AsNbO4 (Cmc21)

AsNbO4 was modelled from BiNbO4 (Cmc21) by replacing Bi by As.

Method
Structure relaxed by HSE06 in our DFT code. Also run on that structure: r2SCAN+rVV10 (VASP). Relaxed separately: r2SCAN (our DFT code) and the machine-learned potential SevenNet-l3i5.

Computing times, on virtual CPUs of a shared AMD EPYC server
Method | k-points | One run
HSE06 (our DFT code) | 7×5×7 | 95 s on 6 CPUs
HSE06 (VASP) | 4×3×4 | not given
r2SCAN (our DFT code) | 7×5×7 | 2.1 min on 1 CPU
r2SCAN+rVV10 (VASP) | 7×5×7 | not given
B3LYP (our DFT code) | 4×3×4 | 2.3 min on 1 CPU
SevenNet-l3i5 | n/a | under 1 s on 1 CPU
One run is the wall time to compute the 12-atom cell from scratch, at fixed geometry with those k-points, plus any analysis of its bands, orbitals and charges, which differs between methods. Semilocal runs correct the energies, forces and stresses of HSE06 (VASP) and B3LYP (our DFT code) for a coarse k-mesh, and a single run's time leaves them out.

A machine-learned potential finds that this structure, once disturbed, distorts and gains at least 47 meV per atom.

Structure
The crystal is orthorhombic, Cmc21 (No. 36), with a = 3.893 Å, b = 14.354 Å, c = 5.620 Å. Its sites are O 4a (0, 0.1105, 0.377), 4a (0, 0.6719, 0.164), 4a (0, 0.2930, 0.150), 4a (0, 0.4841, 0.221); Nb 4a (0, 0.5947, 0.465); As 4a (0, 0.1741, 0.070). Nb has 6 O at 1.83 to 2.10 Å; As has 4 O at 1.77 to 2.02 Å.

Properties
Band gap (eV): HSE06 gives 3.41, r2SCAN gives 2.50, r2SCAN+rVV10 gives 2.54
Formation energy (eV/atom): HSE06 gives −1.988, r2SCAN gives −2.107, SevenNet-l3i5 gives −1.874
Volume per atom (Å³): HSE06 gives 13.09, r2SCAN gives 13.09, SevenNet-l3i5 gives 13.92
Harmonic-mean electron mass (m_e): r2SCAN gives 1.999
Highest TO phonon at Γ (cm⁻¹): SevenNet-l3i5 gives 842

In HSE06 the gap is indirect; the conduction edge is mainly Nb d.

Stability
At 0 K, PBEsol in our DFT code finds it unstable, with imaginary vibration at the zone centre (down to 178i cm⁻¹).